Relaxed structures: InSe

One point defect at a time was put into InSe: Se vacancy (site 1 of 2); Se vacancy (site 2 of 2). The perfect cell has 28 atoms. Its lattice was held, and the atoms relaxed.

InSe (R3m), relaxed in LDA (CP2K):
{"group": "R3m", "cell": {"a": 3.984, "c": 24.622}, "sites": [["In", "3a", 0, 0, 0.8881], ["In", "3a", 0, 0, 0.9997], ["Se", "3a", 0, 0, 0.1697], ["Se", "3a", 0, 0, 0.3848]]}

A neutral Se vacancy (site 1 of 2) in InSe (R3m), 28-atom cell, relaxed in r2SCAN+D3(BJ) (our DFT code):
{"group": "R3", "cell": {"a": 10.644, "c": 25.309}, "sites": [["In", "3a", 0, 0, 0.0329], ["In", "3a", 0, 0, 0.143], ["In", "9b", 0.0506, 0.2393, 0.6998], ["In", "9b", 0.0559, 0.2424, 0.8099], ["In", "9b", 0.1479, 0.7111, 0.0303], ["In", "9b", 0.1707, 0.7041, 0.1418], ["Se", "3a", 0, 0, 0.3084], ["Se", "9b", 0.0487, 0.2386, 0.9831], ["Se", "9b", 0.0606, 0.2497, 0.1898], ["Se", "9b", 0.1414, 0.7253, 0.524], ["Se", "9b", 0.1459, 0.7165, 0.316]]}

A neutral Se vacancy (site 1 of 2) in InSe (R3m), 28-atom cell, relaxed in PBE+D3(BJ) (our DFT code):
{"group": "R3", "cell": {"a": 10.682, "c": 24.903}, "sites": [["In", "3a", 0, 0, 0.4274], ["In", "3a", 0, 0, 0.5397], ["In", "9b", 0.037, 0.8383, 0.095], ["In", "9b", 0.044, 0.8144, 0.209], ["In", "9b", 0.1445, 0.4273, 0.5391], ["In", "9b", 0.1472, 0.4241, 0.4268], ["Se", "3a", 0, 0, 0.2661], ["Se", "9b", 0.0497, 0.813, 0.9248], ["Se", "9b", 0.059, 0.8082, 0.7112], ["Se", "9b", 0.1434, 0.4279, 0.2576], ["Se", "9b", 0.1444, 0.4167, 0.0455]]}

A neutral Se vacancy (site 1 of 2) in InSe (R3m), 28-atom cell, relaxed in LDA (CP2K):
{"group": "R3", "cell": {"a": 10.54, "c": 24.622}, "sites": [["In", "3a", 0, 0, 0.175], ["In", "3a", 0, 0, 0.2868], ["In", "9b", 0.0506, 0.2394, 0.8422], ["In", "9b", 0.0568, 0.2429, 0.954], ["In", "9b", 0.1484, 0.7111, 0.1722], ["In", "9b", 0.1725, 0.7036, 0.2853], ["Se", "3a", 0, 0, 0.448], ["Se", "9b", 0.0485, 0.2386, 0.1234], ["Se", "9b", 0.0619, 0.2506, 0.3354], ["Se", "9b", 0.1412, 0.7263, 0.6696], ["Se", "9b", 0.1461, 0.7165, 0.4565]]}

A neutral Se vacancy (site 2 of 2) in InSe (R3m), 28-atom cell, relaxed in r2SCAN+D3(BJ) (our DFT code):
{"group": "R3", "cell": {"a": 10.644, "c": 25.309}, "sites": [["In", "3a", 0, 0, 0.3151], ["In", "3a", 0, 0, 0.425], ["In", "9b", 0.0514, 0.2396, 0.0932], ["In", "9b", 0.0562, 0.2431, 0.983], ["In", "9b", 0.1491, 0.7124, 0.429], ["In", "9b", 0.1718, 0.7056, 0.3175], ["Se", "3a", 0, 0, 0.8178], ["Se", "9b", 0.0478, 0.2364, 0.4761], ["Se", "9b", 0.06, 0.2497, 0.2687], ["Se", "9b", 0.141, 0.7256, 0.6027], ["Se", "9b", 0.1452, 0.7178, 0.8098]]}

A neutral Se vacancy (site 2 of 2) in InSe (R3m), 28-atom cell, relaxed in PBE+D3(BJ) (our DFT code):
{"group": "R3", "cell": {"a": 10.682, "c": 24.903}, "sites": [["In", "3a", 0, 0, 0.2885], ["In", "3a", 0, 0, 0.4005], ["In", "9b", 0.0388, 0.8396, 0.0647], ["In", "9b", 0.0457, 0.8161, 0.9508], ["In", "9b", 0.1452, 0.4269, 0.2869], ["In", "9b", 0.1468, 0.4234, 0.3992], ["Se", "3a", 0, 0, 0.8932], ["Se", "9b", 0.0513, 0.8122, 0.5685], ["Se", "9b", 0.0592, 0.8076, 0.781], ["Se", "9b", 0.1437, 0.4168, 0.1152], ["Se", "9b", 0.1449, 0.4305, 0.9022]]}

A neutral Se vacancy (site 2 of 2) in InSe (R3m), 28-atom cell, relaxed in LDA (CP2K):
{"group": "R3", "cell": {"a": 10.54, "c": 24.622}, "sites": [["In", "3a", 0, 0, 0.7427], ["In", "3a", 0, 0, 0.8542], ["In", "9b", 0.0514, 0.2395, 0.5222], ["In", "9b", 0.0568, 0.2433, 0.4104], ["In", "9b", 0.1495, 0.7121, 0.8586], ["In", "9b", 0.1734, 0.7049, 0.7455], ["Se", "3a", 0, 0, 0.2498], ["Se", "9b", 0.0477, 0.2366, 0.907], ["Se", "9b", 0.0611, 0.2506, 0.6946], ["Se", "9b", 0.1407, 0.7263, 0.0285], ["Se", "9b", 0.1455, 0.7178, 0.2409]]}
